Computed properties of SrMn2SiGe (Cmcm)

SrMn2SiGe was derived from SrMn2Ge2 (I4/mmm) by replacing 50% of the Ge by Si in an ordered pattern.

The geometry is from r2SCAN (our DFT code, 500 eV cutoff) under symmetry constraints. Single-point runs followed with PBEsol+SOC (VASP). Values from the hybrid HSE06 (our DFT code) and PBEsol (our DFT code) follow a separate relaxation.

Computing times, on virtual CPUs of a shared AMD EPYC server
Method | k-points | One run
r2SCAN (our DFT code) | 6×7×7 | 1.8 min on 2 CPUs
PBEsol (our DFT code) | 6×7×7 | 2.1 min on 1 CPU
PBEsol+SOC (VASP) | 6×7×7 | not given
r2SCAN (our DFT code, second run) | 6×7×7 | 2.2 min on 6 CPUs
HSE03 (our DFT code) | 6×7×7 | 69 s on 16 CPUs
HSE06 (our DFT code) | 6×7×7 | 77 s on 16 CPUs
PBEsol+DMFT (w2dynamics) | 6×6×6 | not given
One run is the wall time to compute the 10-atom cell from scratch, at fixed geometry with those k-points, plus any analysis of its bands, orbitals and charges, which differs between methods. DMFT's k-points and times are for primitive cells, which can have fewer atoms, and one run covers its bands and all the iterations of its loop.

r2SCAN tends to overstate a metal's moments. The formation energy's elemental references include antiferromagnetic fcc Mn. HSE06 tends to make a metal's bands too wide and its moments too large, so a GGA is often nearer to measurement. The density of states is a broadened average over interpolated bands, and can be 20% or more from the value at the Fermi level itself. Bulk SrMn2SiGe was computed with parallel spins. At its relaxed geometry under PBEsol, the lower of two antiparallel starts ends within 15 meV per magnetic atom, so the true order is left open. That test may not hold for r2SCAN, which finds much larger moments. A review of the runs doubts the spin moment per atom from PBEsol+SOC (VASP), as the result may owe much to the strain of another method's geometry.

Orthorhombic, Cmcm (No. 63), with a = 6.091 Å, b = 10.908 Å, c = 6.085 Å
Mn 8e (0.258, 0, 0)
Si 4c (0, 0.3728, 1/4)
Ge 4c (0, 0.1280, 1/4)
Sr 4c (0, 0.2493, 3/4)

Property | r2SCAN | HSE06 | PBEsol | PBEsol+SOC
Formation energy (eV/atom) | −0.430 | −0.381 | −0.327 | n/a
Spin moment per atom (μB) | 1.58 | 1.69 | 0.79 | 1.27
Volume per atom (Å³) | 20.22 | 20.91 | 17.51 | n/a
Bulk modulus (GPa) | 64 | n/a | 79 | n/a
Density of states within 0.4 eV of E_F (states/eV per atom) | 0.41 | 0.30 | 0.62 | 0.83
Shear modulus (GPa) | 51 | n/a | 58 | n/a
Debye temperature from elasticity (K) | 389 | n/a | 404 | n/a

It has no band gap in r2SCAN. It has none in HSE03 or HSE06 either. OFR2 in the program VASP has no result, as it failed a test of convergence. Dynamical mean-field theory (PBEsol+DMFT in w2dynamics; U = 6 eV and J = 0.76 eV on Mn d) describes the paramagnet at 600 K. Such results depend on U and J. The paramagnet is a bad metal, in which d electrons of Mn scatter too strongly to form quasiparticles, so it has no mass enhancement. It has unscreened d moments of up to 3.4 μB.

At 0 K, PBEsol finds no imaginary vibration at the zone centre.